Tetragonal InGaPI from first principles

The starting structure is that of InTe (Pm-3m), with half of the In replaced by Ga and Te replaced by equal parts of P and I in one ordered arrangement.

rev-vdW-DF2: plane-wave DFT (VASP), gave the structure

Computing times, on virtual CPUs of a shared server
Method | k-points | One run
rev-vdW-DF2 (VASP) | 10×10×5 | 1.7 min on 2 CPUs
SCAN (VASP) | 10×10×5 | 19 min on 1 CPU
One run is the wall time to compute the 4-atom cell from scratch, at fixed geometry with those k-points, plus any analysis of its bands, orbitals and charges, which differs between methods.

A machine-learned potential finds that this structure, once disturbed, distorts and gains at least 288 meV per atom. The density of states is a broadened average over interpolated bands, and can be 20% or more from the value at the Fermi level itself. The formation energy's elemental references include the I2 molecule and orthorhombic P. The Fermi velocity is from interpolated bands, which at times puts it 10 to 20% too low.

data_InGaPI
_symmetry_space_group_name_H-M 'P4mm'
_symmetry_Int_Tables_number 99
_cell_length_a 3.651
_cell_length_b 3.651
_cell_length_c 8.14
_cell_angle_alpha 90
_cell_angle_beta 90
_cell_angle_gamma 90
loop_
_atom_site_label
_atom_site_fract_x
_atom_site_fract_y
_atom_site_fract_z
P1 0.5 0.5 0.1664
Ga1 0 0 0.1283
In1 0 0 0.4849
I1 0.5 0.5 0.7205

Property | rev-vdW-DF2
Formation energy (eV/atom) | −0.042
Volume per atom (Å³) | 27.12
Density of states at E_F (states/eV per atom) | 0.44
Mean Fermi velocity (10⁵ m/s) | 6.5

It has no band gap in rev-vdW-DF2.